Relaxed structures: FeAl

One point defect at a time was put into FeAl: Al vacancy; Fe-on-Al antisite. The perfect cell has 36 atoms. Its lattice was held, and the atoms relaxed.

FeAl (Imma), spin-polarized, relaxed in PBEsol:
{"group": "Imma", "cell": {"a": 2.997, "b": 3.983, "c": 8.165}, "sites": [["Al", "4e", 0, 0.25, 0.6123], ["Fe", "4e", 0, 0.25, 0.1377]]}

A neutral Al vacancy in FeAl (Imma), 36-atom cell, spin-polarized, relaxed in PBEsol:
{"group": "Imm2", "cell": {"a": 8.99, "b": 11.95, "c": 8.165}, "sites": [["Al", "2b", 0, 0.5, 0.3938], ["Al", "4c", 0.1531, 0, 0.8752], ["Al", "4c", 0.1609, 0.5, 0.1168], ["Al", "4d", 0, 0.1685, 0.3821], ["Al", "4d", 0, 0.3343, 0.6117], ["Al", "8e", 0.1682, 0.3354, 0.8884], ["Al", "8e", 0.1706, 0.169, 0.1113], ["Fe", "2a", 0, 0, 0.1417], ["Fe", "2b", 0, 0.5, 0.8583], ["Fe", "4c", 0.1618, 0, 0.3748], ["Fe", "4c", 0.1747, 0.5, 0.6413], ["Fe", "4d", 0, 0.1742, 0.871], ["Fe", "4d", 0, 0.3317, 0.1379], ["Fe", "8e", 0.154, 0.1568, 0.6362], ["Fe", "8e", 0.1709, 0.3351, 0.3571]]}

A neutral Fe-on-Al antisite in FeAl (Imma), 36-atom cell, spin-polarized, relaxed in PBEsol:
{"group": "Imm2", "cell": {"a": 8.99, "b": 11.95, "c": 8.165}, "sites": [["Al", "2b", 0, 0.5, 0.3879], ["Al", "4c", 0.1595, 0, 0.8796], ["Al", "4c", 0.1683, 0.5, 0.1133], ["Al", "4d", 0, 0.1662, 0.3898], ["Al", "4d", 0, 0.3357, 0.6118], ["Al", "8e", 0.167, 0.1673, 0.1126], ["Al", "8e", 0.1685, 0.3347, 0.8877], ["Fe", "2a", 0, 0, 0.1365], ["Fe", "2a", 0, 0, 0.614], ["Fe", "2b", 0, 0.5, 0.8592], ["Fe", "4c", 0.1622, 0, 0.3648], ["Fe", "4c", 0.1703, 0.5, 0.6368], ["Fe", "4d", 0, 0.1711, 0.8661], ["Fe", "4d", 0, 0.334, 0.1369], ["Fe", "8e", 0.1617, 0.1649, 0.6396], ["Fe", "8e", 0.1673, 0.3336, 0.3611]]}
